Cu2ZnHfS4 (P-42m)

This crystal was modelled from Cu2ZnSnS4 (P-42m) by replacing Sn by Hf.

VASP relaxed the cell in r2SCAN, with PBE PAW potentials (S, Cu, Zn, Hf_pv), a 500 eV cutoff, Gaussian smearing of 0.1 eV. That geometry also served for the hybrid HSE06 (VASP). A copy was also relaxed with PBEsol (VASP) and the machine-learned potential PET-OMAD-S.

Computing times, on virtual CPUs of a shared Intel Xeon server
Method | k-points | One run
r2SCAN (VASP) | 7×7×7 | not given
r2SCAN (GPAW) | 7×7×7 | 3.5 min on 6 CPUs
PBEsol (VASP) | 7×7×7 | not given
HSE06 (VASP) | 4×4×4 | not given
PET-OMAD-S | n/a | under 1 s on 1 CPU
One run is the wall time to compute the 8-atom cell from scratch, at fixed geometry with those k-points, plus any analysis of its bands, orbitals and charges, which differs between methods.

The formation energy's elemental references include the S8 molecule.

The crystal is tetragonal, P-42m (No. 111), with a = 5.442 Å, c = 5.314 Å. Its sites are S 4n (0.256, 0.256, 0.239); Cu 2e (0, 1/2, 0); Zn 1b (1/2, 1/2, 1/2); Hf 1c (0, 0, 1/2). Hf has 4 S at 2.41 Å; Zn has 4 S at 2.34 Å; Cu has 4 S at 2.31 Å.

Band gap (eV): r2SCAN gives 1.27, HSE06 gives 2.14, PBEsol gives 1.00
Formation energy (eV/atom): r2SCAN gives −0.959, PBEsol gives −0.800, PET-OMAD-S gives −0.806
Volume per atom (Å³): r2SCAN gives 19.67, PBEsol gives 19.22, PET-OMAD-S gives 19.20
Bulk modulus (GPa): PET-OMAD-S gives 83
Harmonic-mean electron mass (m_e): r2SCAN gives 0.553, PBEsol gives 0.533

In r2SCAN the gap is indirect; the valence edge is mainly Cu d and S p; the conduction edge is mainly Hf d and Zn s.

At 0 K, PET-OMAD-S finds no imaginary vibration in a supercell of 64 atoms.